Relaxed structures: Pt2PdSe6

The Pd and Pt atoms of Pt2PdSe6 were arranged in different patterns on the sites that they share. All patterns used one cell of 18 atoms with 6 of these sites, and the atoms and the lattice relaxed.

Pt2PdSe6 (P-31m), P-31m order with 67% unlike pairs, relaxed in r2SCAN+D3(BJ) (our DFT code):
{"group": "P-31m", "cell": {"a": 6.487, "c": 5.022}, "sites": [["Pd", "1a", 0, 0, 0], ["Pt", "2c", "1/3", "2/3", 0], ["Se", "6k", 0, 0.3358, 0.7433]]}

Pt2PdSe6 (P-31m), P-31m order with 67% unlike pairs, relaxed in rVV10 (VASP):
{"group": "P-31m", "cell": {"a": 6.652, "c": 5.08}, "sites": [["Pd", "1a", 0, 0, 0], ["Pt", "2c", "1/3", "2/3", 0], ["Se", "6k", 0, 0.3361, 0.2598]]}

Pt2PdSe6 (P-31c), relaxed in rVV10 (VASP):
{"group": "P-31c", "cell": {"a": 6.651, "c": 10.181}, "sites": [["Pd", "2d", "1/3", "2/3", 0.75], ["Pt", "2a", 0, 0, 0.25], ["Pt", "2c", "1/3", "2/3", 0.25], ["Se", "12i", 0.001, 0.3326, 0.3795]]}

Pt2PdSe6 (P-31m), P-31m order with 33% unlike pairs, relaxed in r2SCAN+D3(BJ) (our DFT code):
{"group": "P-31m", "cell": {"a": 6.479, "c": 10.135}, "sites": [["Pd", "2c", "1/3", "2/3", 0], ["Pt", "1a", 0, 0, 0], ["Pt", "1b", 0, 0, 0.5], ["Pt", "2d", "1/3", "2/3", 0.5], ["Se", "6k", 0, 0.3321, 0.1273], ["Se", "6k", 0, 0.3328, 0.6274]]}

Pt2PdSe6 (P-31m), P-31m order with 33% unlike pairs, relaxed in rVV10 (VASP):
{"group": "P-31m", "cell": {"a": 6.651, "c": 10.184}, "sites": [["Pd", "2c", "1/3", "2/3", 0], ["Pt", "1a", 0, 0, 0], ["Pt", "1b", 0, 0, 0.5], ["Pt", "2d", "1/3", "2/3", 0.5], ["Se", "6k", 0, 0.3319, 0.1292], ["Se", "6k", 0, 0.3326, 0.6295]]}
